Relaxed structures: GeSb2S4

The amount of Cl in strained GeSb2S4 was varied, by putting it in place of one S atom (site 1 of 4) in cells of 28 and 7 atoms. In each cell the atoms and the lattice normal to the strained plane relaxed.

GeSb2S4 (R3m), under -0.8% of biaxial strain in the (0001) plane, relaxed in rev-vdW-DF2 (VASP):
{"group": "R3m", "cell": {"a": 3.832, "c": 38.079}, "sites": [["Ge", "3a", 0, 0, 0.5674], ["S", "3a", 0, 0, 0.1336], ["S", "3a", 0, 0, 0.2913], ["S", "3a", 0, 0, 0.7121], ["S", "3a", 0, 0, 0.8692], ["Sb", "3a", 0, 0, 0.4283], ["Sb", "3a", 0, 0, 0.9981]]}

GeSb2S4 (R3m), under -0.8% of biaxial strain in the (0001) plane, relaxed in LDA (CP2K):
{"group": "R3m", "cell": {"a": 3.832, "c": 35.876}, "sites": [["Ge", "3a", 0, 0, 0.5673], ["S", "3a", 0, 0, 0.1373], ["S", "3a", 0, 0, 0.2879], ["S", "3a", 0, 0, 0.7122], ["S", "3a", 0, 0, 0.8682], ["Sb", "3a", 0, 0, 0.4302], ["Sb", "3a", 0, 0, 0.9968]]}

Cl substituting for S (site 1 of 4) in GeSb2S4 (R3m), under -0.8% of biaxial strain in the (0001) plane, 6.25% Cl, relaxed in rev-vdW-DF2 (VASP):
28
Lattice="3.8316 -6.6366 -0.1763 3.8316 6.6366 0 3.5079 -2.0253 13.1891" pbc="T T T"
Sb 5.792 -3.349 0.003
Sb 7.655 0 -0.044
S 3.838 -2.221 1.388
S 5.794 1.074 1.397
S 1.741 1.209 2.007
S 3.651 4.517 2.007
Sb 3.768 -4.395 3.374
Sb 5.686 -1.074 3.374
Sb 1.914 -1.11 3.988
Sb 3.827 2.21 3.989
S 5.656 -3.27 4.893
S 7.55 0.061 4.893
S 3.581 0.144 5.475
S 5.493 3.456 5.475
Cl 3.825 -2.213 7.755
S 5.425 -5.396 8.049
S 7.381 -2.007 8.049
S 5.57 1.203 7.988
Ge 7.376 -4.264 9.228
Ge 5.552 -0.909 9.197
Ge 7.391 2.276 9.197
Ge 9.211 -0.899 9.301
S 7.573 0.047 11.036
S 5.573 -3.222 11.201
S 7.383 -6.459 11.579
S 9.281 -3.172 11.579
Sb 5.394 -5.31 12.747
Sb 7.291 -2.023 12.747

Cl substituting for S (site 1 of 4) in GeSb2S4 (R3m), under -0.8% of biaxial strain in the (0001) plane, 25% Cl, relaxed in rev-vdW-DF2 (VASP):
7
Lattice="1.9158 -3.3183 0.209 -1.9158 -3.3183 0.2096 0.0019 3.0923 -13.3379" pbc="T T T"
S -0.017 0.265 -11.252
Sb -0.018 -1.754 -9.29
S -0.016 -3.971 -7.674
Cl -0.016 0.524 -5.174
Ge -0.022 -1.787 -3.457
S -0.018 -3.785 -1.83
Sb -0.024 -0.053 -0.032
